Orthorhombic WNbSiGe from first principles

WNbSiGe was derived from TiNbSiGe (Pm; itself made from TiSi by substitution) by replacing Ti by W.

Method
VASP relaxed the cell in PBEsol, with PBE PAW potentials (Si, Ge_d, Nb_sv, W_sv), a 500 eV cutoff, Gaussian smearing of 0.1 eV. A copy was also relaxed with the machine-learned potential PET-OMAD-S and MS2 (VASP).

Computing times, on virtual CPUs of a shared server
Method | k-points | One run
PBEsol (VASP) | 9×11×5 | 3.7 min on 4 CPUs
MS2 (VASP) | 9×11×5 | 2.6 min on 6 CPUs
PET-OMAD-S | n/a | under 1 s on 1 CPU
One run is the wall time to compute the 8-atom cell from scratch, at fixed geometry with those k-points, plus any analysis of its bands, orbitals and charges, which differs between methods.

The cell's proportions changed by 37% as it relaxed. The density of states is a broadened average over interpolated bands, and can be 20% or more from the value at the Fermi level itself.

Structure
The crystal is orthorhombic (Pmm2). Its primitive cell in fractional coordinates:
a, b, c = 5.443, 3.065, 7.523 Å; α, β, γ = 90°, 90°, 90°
Si 0.3657 0 0.25
Si 0.8621 0.5 0.25
W 0.0349 0 0.4838
W 0.0349 0 0.0162
Ge 0.3471 0 0.75
Ge 0.8766 0.5 0.75
Nb 0.5364 0.5 0.4978
Nb 0.5364 0.5 0.0022

Properties
Method | Formation energy (eV/atom) | Volume per atom (Å³) | Bulk modulus (GPa) | Density of states at E_F (states/eV per atom)
PBEsol | −0.172 | 15.69 | n/a | 0.51
PET-OMAD-S | −0.197 | 15.73 | 175 | n/a
MS2 | −0.076 | 15.75 | n/a | 0.52

It has no band gap in PBEsol, and the states at the Fermi level are mainly W d and Nb d.

Stability
At 0 K, PET-OMAD-S finds no imaginary vibration in a supercell of 64 atoms.